Relaxed structures: Nb4VC5

Hydrostatic pressure was applied to Nb4VC5. The atoms and the lattice relaxed at each pressure.

Nb4VC5 (R-3m), at 2 GPa, relaxed in PBEsol (VASP):
{"group": "R-3m", "cell": {"a": 3.104, "c": 37.769}, "sites": [["C", "3b", 0, 0, 0.5], ["C", "6c", 0, 0, 0.0981], ["C", "6c", 0, 0, 0.3035], ["Nb", "6c", 0, 0, 0.2006], ["Nb", "6c", 0, 0, 0.3971], ["V", "3a", 0, 0, 0]]}

Nb4VC5 (R-3m), at 4 GPa, relaxed in PBEsol (VASP):
{"group": "R-3m", "cell": {"a": 3.097, "c": 37.692}, "sites": [["C", "3b", 0, 0, 0.5], ["C", "6c", 0, 0, 0.0981], ["C", "6c", 0, 0, 0.3035], ["Nb", "6c", 0, 0, 0.2006], ["Nb", "6c", 0, 0, 0.3971], ["V", "3a", 0, 0, 0]]}

Nb4VC5 (R-3m), at 6 GPa, relaxed in PBEsol (VASP):
{"group": "R-3m", "cell": {"a": 3.091, "c": 37.618}, "sites": [["C", "3b", 0, 0, 0.5], ["C", "6c", 0, 0, 0.0981], ["C", "6c", 0, 0, 0.3035], ["Nb", "6c", 0, 0, 0.2006], ["Nb", "6c", 0, 0, 0.3971], ["V", "3a", 0, 0, 0]]}
